Relaxed structures: TiNiSi2

Films of TiNiSi2 were cut with (100) or (101) faces. Each has the bulk's composition, and bare surfaces. Indices refer to the conventional cell of the ordered crystal (P4/nmm). The in-plane lattice was held at the bulk's, and all atoms relaxed.

TiNiSi2 (P4/nmm), relaxed in PBEsol:
{"group": "P4/nmm", "origin": 2, "cell": {"a": 3.564, "c": 8.192}, "sites": [["Ni", "2a", 0.25, 0.75, 0], ["Si", "2b", 0.25, 0.75, 0.5], ["Si", "2c", 0.25, 0.25, 0.1791], ["Ti", "2c", 0.25, 0.25, 0.7392]]}

TiNiSi2 (P4/nmm), relaxed in r2SCAN+rVV10:
{"group": "P4/nmm", "origin": 2, "cell": {"a": 3.568, "c": 8.257}, "sites": [["Ni", "2a", 0.25, 0.75, 0], ["Si", "2b", 0.25, 0.75, 0.5], ["Si", "2c", 0.25, 0.25, 0.1758], ["Ti", "2c", 0.25, 0.25, 0.7385]]}

The (100) surface of TiNiSi2 (P4/nmm), 10.7 Å film, relaxed in r2SCAN:
24
Lattice="3.5746 0 0 0 8.2856 0 0 0 21.911" pbc="T T F"
Si 0 1.132 6.34
Si 1.787 4.28 6.561
Ti 0 6.234 6.555
Ni 1.787 8.2 6.606
Ti 1.787 2.155 8.138
Si 0 4.17 8.217
Si 1.787 6.766 8.334
Ni 0 8.247 8.332
Si 0 1.463 10.024
Si 1.787 4.135 10.053
Ti 0 6.106 10.12
Ni 1.787 8.284 10.085
Ni 0 0.001 11.826
Ti 1.787 2.18 11.791
Si 0 4.151 11.858
Si 1.787 6.823 11.887
Ni 1.787 0.038 13.579
Si 0 1.52 13.577
Si 1.787 4.116 13.694
Ti 0 6.131 13.773
Ni 0 0.086 15.305
Si 0 4.006 15.35
Ti 1.787 2.052 15.356
Si 1.787 7.154 15.571

The (100) surface of TiNiSi2 (P4/nmm), 10.7 Å film, relaxed in PBEsol:
24
Lattice="3.5644 0 0 0 8.1915 0 0 0 21.911" pbc="T T F"
Si 0 1.223 6.378
Si 1.782 4.213 6.561
Ti 0 6.162 6.567
Ni 1.782 8.144 6.591
Ti 1.782 2.119 8.183
Si 0 4.115 8.228
Si 1.782 6.671 8.32
Ni 0 8.163 8.319
Si 0 1.473 10.031
Si 1.782 4.089 10.055
Ti 0 6.05 10.111
Ni 1.782 8.187 10.081
Ni 0 0.005 11.83
Ti 1.782 2.142 11.8
Si 0 4.102 11.856
Si 1.782 6.719 11.88
Ni 1.782 0.028 13.592
Si 0 1.521 13.591
Si 1.782 4.076 13.683
Ti 0 6.072 13.729
Ni 0 0.048 15.32
Ti 1.782 2.03 15.344
Si 0 3.979 15.35
Si 1.782 6.969 15.533

The (100) surface of TiNiSi2 (P4/nmm), 10.7 Å film, relaxed in r2SCAN+rVV10:
24
Lattice="3.5677 0 0 0 8.2574 0 0 0 21.911" pbc="T T F"
Si 0 1.138 6.347
Si 1.784 4.262 6.559
Ti 0 6.219 6.552
Ni 1.784 8.173 6.613
Ti 1.784 2.145 8.147
Si 0 4.157 8.219
Si 1.784 6.735 8.337
Ni 0 8.219 8.336
Si 0 1.463 10.025
Si 1.784 4.121 10.053
Ti 0 6.089 10.121
Ni 1.784 8.254 10.086
Ni 0 0.003 11.825
Ti 1.784 2.169 11.79
Si 0 4.137 11.858
Si 1.784 6.794 11.886
Ni 1.784 0.039 13.575
Si 0 1.523 13.574
Si 1.784 4.1 13.692
Ti 0 6.113 13.764
Ni 0 0.085 15.298
Ti 1.784 2.038 15.359
Si 0 3.996 15.352
Si 1.784 7.119 15.564

The (101) surface of TiNiSi2 (P4/nmm), 9.8 Å film, relaxed in r2SCAN:
24
Lattice="9.0237 0 0 0 3.5746 0 0 0 22.3418" pbc="T T F"
Si 7.164 0 6.436
Si 3.668 0 7.118
Ni 8.175 1.787 7.069
Ti 5.618 1.787 7.846
Ti 1.232 0 7.982
Ni 7.5 0 8.721
Si 3.087 1.787 8.669
Si 8.857 1.787 9.22
Si 5.475 0 9.782
Si 2.364 0 10.358
Ni 6.841 1.787 10.352
Ti 8.866 0 11.146
Ti 4.153 1.787 11.196
Ni 6.178 0 11.99
Si 1.632 1.787 11.984
Si 7.544 1.787 12.56
Si 4.163 0 13.122
Ni 5.52 1.787 13.621
Si 0.909 0 13.673
Ti 2.763 1.787 14.36
Ti 7.401 0 14.496
Si 0.327 1.787 15.224
Ni 4.844 0 15.273
Si 5.856 1.787 15.905

The (101) surface of TiNiSi2 (P4/nmm), 9.8 Å film, relaxed in PBEsol:
24
Lattice="8.9334 0 0 0 3.5644 0 0 0 22.3418" pbc="T T F"
Si 7.103 0 6.464
Si 3.679 0 7.121
Ni 8.157 1.782 7.096
Ti 5.61 1.782 7.864
Ti 1.225 0 7.962
Ni 7.461 0 8.74
Si 3.071 1.782 8.671
Si 8.834 1.782 9.26
Si 5.405 0 9.767
Si 2.342 0 10.351
Ni 6.784 1.782 10.356
Ti 8.765 0 11.157
Ti 4.124 1.782 11.185
Ni 6.105 0 11.986
Si 1.614 1.782 11.99
Si 7.484 1.782 12.575
Si 4.055 0 13.081
Ni 5.428 1.782 13.601
Si 0.885 0 13.671
Ti 2.73 1.782 14.38
Ti 7.279 0 14.478
Ni 4.732 0 15.246
Si 0.277 1.782 15.221
Si 5.786 1.782 15.878

The (101) surface of TiNiSi2 (P4/nmm), 9.8 Å film, relaxed in r2SCAN+rVV10:
24
Lattice="8.9951 0 0 0 3.5677 0 0 0 22.3418" pbc="T T F"
Si 7.172 0 6.444
Si 3.667 0 7.113
Ni 8.179 1.784 7.093
Ti 5.616 1.784 7.847
Ti 1.227 0 7.969
Ni 7.486 0 8.733
Si 3.082 1.784 8.668
Si 8.847 1.784 9.241
Si 5.456 0 9.777
Si 2.354 0 10.355
Ni 6.822 1.784 10.356
Ti 8.834 0 11.154
Ti 4.144 1.784 11.188
Ni 6.156 0 11.986
Si 1.629 1.784 11.987
Si 7.522 1.784 12.564
Si 4.132 0 13.101
Ni 5.492 1.784 13.609
Si 0.901 0 13.673
Ti 2.756 1.784 14.373
Ti 7.363 0 14.495
Ni 4.799 0 15.249
Si 0.316 1.784 15.229
Si 5.806 1.784 15.898
